Relaxed structures: Mn2Cu9Sb

Hydrostatic pressure was applied to Mn2Cu9Sb. The atoms and the lattice relaxed at each pressure.

Mn2Cu9Sb (P4/mmm), spin-polarized, relaxed in r2SCAN (GPAW):
{"group": "P4/mmm", "cell": {"a": 3.848, "c": 10.702}, "sites": [["Cu", "1c", 0.5, 0.5, 0], ["Cu", "2e", 0, 0.5, 0.5], ["Cu", "2h", 0.5, 0.5, 0.339], ["Cu", "4i", 0, 0.5, 0.179], ["Mn", "2g", 0, 0, 0.3412], ["Sb", "1a", 0, 0, 0]]}

Mn2Cu9Sb (P4/mmm), spin-polarized, relaxed in OFR2 (VASP):
{"group": "P4/mmm", "cell": {"a": 3.772, "c": 10.795}, "sites": [["Cu", "1c", 0.5, 0.5, 0], ["Cu", "2e", 0, 0.5, 0.5], ["Cu", "2h", 0.5, 0.5, 0.3386], ["Cu", "4i", 0, 0.5, 0.1804], ["Mn", "2g", 0, 0, 0.3419], ["Sb", "1a", 0, 0, 0]]}

Mn2Cu9Sb (P4/mmm), at 1.5 GPa, spin-polarized, relaxed in PBEsol (VASP):
{"group": "P4/mmm", "cell": {"a": 3.751, "c": 10.751}, "sites": [["Cu", "1c", 0.5, 0.5, 0], ["Cu", "2e", 0, 0.5, 0.5], ["Cu", "2h", 0.5, 0.5, 0.3393], ["Cu", "4i", 0, 0.5, 0.1806], ["Mn", "2g", 0, 0, 0.3422], ["Sb", "1a", 0, 0, 0]]}

Mn2Cu9Sb (P4/mmm), at 1.5 GPa, spin-polarized, relaxed in r2SCAN (GPAW):
{"group": "P4/mmm", "cell": {"a": 3.834, "c": 10.655}, "sites": [["Cu", "1c", 0.5, 0.5, 0], ["Cu", "2e", 0, 0.5, 0.5], ["Cu", "2h", 0.5, 0.5, 0.339], ["Cu", "4i", 0, 0.5, 0.1788], ["Mn", "2g", 0, 0, 0.3412], ["Sb", "1a", 0, 0, 0]]}

Mn2Cu9Sb (P4/mmm), at 1.5 GPa, spin-polarized, relaxed in OFR2 (VASP):
{"group": "P4/mmm", "cell": {"a": 3.758, "c": 10.758}, "sites": [["Cu", "1c", 0.5, 0.5, 0], ["Cu", "2e", 0, 0.5, 0.5], ["Cu", "2h", 0.5, 0.5, 0.3387], ["Cu", "4i", 0, 0.5, 0.1803], ["Mn", "2g", 0, 0, 0.3418], ["Sb", "1a", 0, 0, 0]]}

Mn2Cu9Sb (P4/mmm), at 3 GPa, spin-polarized, relaxed in PBEsol (VASP):
{"group": "P4/mmm", "cell": {"a": 3.739, "c": 10.713}, "sites": [["Cu", "1c", 0.5, 0.5, 0], ["Cu", "2e", 0, 0.5, 0.5], ["Cu", "2h", 0.5, 0.5, 0.3392], ["Cu", "4i", 0, 0.5, 0.1804], ["Mn", "2g", 0, 0, 0.3422], ["Sb", "1a", 0, 0, 0]]}

Mn2Cu9Sb (P4/mmm), at 3 GPa, spin-polarized, relaxed in r2SCAN (GPAW):
{"group": "P4/mmm", "cell": {"a": 3.82, "c": 10.622}, "sites": [["Cu", "1c", 0.5, 0.5, 0], ["Cu", "2e", 0, 0.5, 0.5], ["Cu", "2h", 0.5, 0.5, 0.339], ["Cu", "4i", 0, 0.5, 0.1787], ["Mn", "2g", 0, 0, 0.3411], ["Sb", "1a", 0, 0, 0]]}

Mn2Cu9Sb (P4/mmm), at 3 GPa, spin-polarized, relaxed in OFR2 (VASP):
{"group": "P4/mmm", "cell": {"a": 3.745, "c": 10.718}, "sites": [["Cu", "1c", 0.5, 0.5, 0], ["Cu", "2e", 0, 0.5, 0.5], ["Cu", "2h", 0.5, 0.5, 0.3387], ["Cu", "4i", 0, 0.5, 0.1802], ["Mn", "2g", 0, 0, 0.3417], ["Sb", "1a", 0, 0, 0]]}

Mn2Cu9Sb (P4/mmm), at 4.5 GPa, spin-polarized, relaxed in PBEsol (VASP):
{"group": "P4/mmm", "cell": {"a": 3.728, "c": 10.668}, "sites": [["Cu", "1c", 0.5, 0.5, 0], ["Cu", "2e", 0, 0.5, 0.5], ["Cu", "2h", 0.5, 0.5, 0.3393], ["Cu", "4i", 0, 0.5, 0.1803], ["Mn", "2g", 0, 0, 0.3421], ["Sb", "1a", 0, 0, 0]]}

Mn2Cu9Sb (P4/mmm), at 4.5 GPa, spin-polarized, relaxed in r2SCAN (GPAW):
{"group": "P4/mmm", "cell": {"a": 3.807, "c": 10.588}, "sites": [["Cu", "1c", 0.5, 0.5, 0], ["Cu", "2e", 0, 0.5, 0.5], ["Cu", "2h", 0.5, 0.5, 0.3391], ["Cu", "4i", 0, 0.5, 0.1786], ["Mn", "2g", 0, 0, 0.3411], ["Sb", "1a", 0, 0, 0]]}

Mn2Cu9Sb (P4/mmm), at 4.5 GPa, spin-polarized, relaxed in OFR2 (VASP):
{"group": "P4/mmm", "cell": {"a": 3.733, "c": 10.683}, "sites": [["Cu", "1c", 0.5, 0.5, 0], ["Cu", "2e", 0, 0.5, 0.5], ["Cu", "2h", 0.5, 0.5, 0.3387], ["Cu", "4i", 0, 0.5, 0.1801], ["Mn", "2g", 0, 0, 0.3417], ["Sb", "1a", 0, 0, 0]]}
